Fe3Ir (Pm-3n)

Fe3Ir was modelled from Cr3Ir (Pm-3n) by replacing Cr by Fe.

How was it computed?
r2SCAN: meta-GGA DFT (our DFT code), gave the structure
HSE06: hybrid DFT (our DFT code), relaxed for itself
PBEsol: plane-wave DFT (our DFT code), relaxed for itself

Computing times, on virtual CPUs of a shared AMD EPYC server
Method | k-points | One run
r2SCAN (our DFT code) | 8×8×8 | 62 s on 1 CPU
r2SCAN (VASP) | 8×8×8 | not given
PBEsol (our DFT code) | 8×8×8 | 43 s on 1 CPU
r2SCAN+SOC (VASP) | 8×8×8 | not given
r2SCAN (our DFT code, second run) | 8×8×8 | 41 s on 1 CPU
r2SCAN-L (VASP) | 8×8×8 | not given
HSE06 (our DFT code) | 7×7×7 | 32 s on 12 CPUs
PBEsol+DMFT (w2dynamics) | 12×12×12 | not given
One run is the wall time to compute the 8-atom cell from scratch, at fixed geometry with those k-points, plus any analysis of its bands, orbitals and charges, which differs between methods. DMFT's k-points and times are for primitive cells, which can have fewer atoms, and one run covers its bands and all the iterations of its loop.

r2SCAN tends to overstate a metal's moments. HSE06 tends to make a metal's bands too wide and its moments too large, so a GGA is often nearer to measurement. The density of states is a broadened average over interpolated bands, and can be 20% or more from the value at the Fermi level itself. Bulk Fe3Ir was computed with parallel spins. At its relaxed geometry under PBEsol, one antiparallel start ends about 60 meV per magnetic atom higher, and no other order was tried. That test may not hold for r2SCAN, which finds much larger moments.

Where are the atoms?
data_Fe3Ir
_symmetry_space_group_name_H-M 'Pm-3n'
_symmetry_Int_Tables_number 223
_cell_length_a 4.686
_cell_length_b 4.686
_cell_length_c 4.686
_cell_angle_alpha 90
_cell_angle_beta 90
_cell_angle_gamma 90
loop_
_atom_site_label
_atom_site_fract_x
_atom_site_fract_y
_atom_site_fract_z
Fe1 0 0.5 0.25
Ir1 0 0 0

What does the calculation predict?
Formation energy (eV/atom): r2SCAN gives −0.093, HSE06 gives −0.200, PBEsol gives 0.041
Spin moment per atom (μB): r2SCAN gives 2.32, HSE06 gives 2.51, PBEsol gives 1.91
Volume per atom (Å³): r2SCAN gives 12.87, HSE06 gives 13.28, PBEsol gives 12.16
Bulk modulus (GPa): PBEsol gives 183
Density of states at E_F (states/eV per atom): r2SCAN gives 0.49, HSE06 gives 0.47, PBEsol gives 1.27

It has no band gap in r2SCAN, and the states at the Fermi level are mainly Fe d. It has none in HSE06 either. The machine-learned potential SevenNet-0 disagrees on the bulk modulus, giving 234 GPa. Dynamical mean-field theory (PBEsol+DMFT in w2dynamics; U = 6.6 eV and J = 0.82 eV on Fe d) describes the paramagnet at 600 K. Such results depend on U and J. The paramagnet is a bad metal, in which d electrons of Fe scatter too strongly to form quasiparticles, so it has no mass enhancement. It has unscreened d moments of up to 2.1 μB.

What is known of its stability?
At 0 K, r2SCAN finds no imaginary vibration at the zone centre, though HSE06 finds it unstable against strain.